Orthorhombic Ti3Ni3InGa2 from first principles

Ti3Ni3InGa2 was modelled from TiNiGa (P-62m) by replacing 33.3% of the Ga by In in an ordered pattern.

The geometry is from r2SCAN (500 eV cutoff) under symmetry constraints. Values from the hybrid HSE06 and PBEsol follow a separate relaxation.

Computing times, on virtual CPUs of a shared AMD EPYC server
Method | k-points | One run
r2SCAN | 6×6×10 | 2 min on 1 CPU
PBEsol | 6×6×10 | 80 s on 1 CPU
r2SCAN (second run) | 6×6×10 | 71 s on 1 CPU
HSE06 | 6×6×10 | 1.7 min on 8 CPUs
One run is the wall time to compute the 9-atom cell from scratch, at fixed geometry with those k-points, plus any analysis of its bands, orbitals and charges, which differs between methods.

The properties listed below are for a state with no moment on Ni. HSE06 tends to make a metal's bands too wide and its moments too large, so a GGA is often nearer to measurement. The density of states is a broadened average over interpolated bands, and can be 20% or more from the value at the Fermi level itself.

{"space_group": "Amm2 (No. 38)", "abc_angstrom": [3.163, 11.877, 6.888], "angles": [90, 90, 90], "sites": [["Ti", "2a", 0, 0, 0.3805], ["Ti", "4d", 0, 0.2957, 0.3091], ["Ni", "2a", 0, 0, 0.0191], ["Ni", "4e", 0.5, 0.1716, 0.4924], ["In", "2b", 0.5, 0, 0.7281], ["Ga", "4e", 0.5, 0.1371, 0.1347]]}

Property | Method and value
Formation energy (eV/atom) | r2SCAN gives −0.489, HSE06 gives −0.482, PBEsol gives −0.499
Volume per atom (Å³) | r2SCAN gives 14.37, HSE06 gives 14.33, PBEsol gives 14.14
Bulk modulus (GPa) | PBEsol gives 153
Density of states within 0.4 eV of E_F (states/eV per atom) | r2SCAN gives 0.58, HSE06 gives 0.37, PBEsol gives 0.64

It has no band gap in r2SCAN, and the states at the Fermi level are mainly Ti d and Ni d. It has none in HSE06 either.

At 0 K, r2SCAN finds no imaginary vibration at the zone centre, though HSE06 finds it unstable against strain. Its r2SCAN energy of mixing from TiNiGa and TiNiIn in the P-62m structure is +4 meV/atom.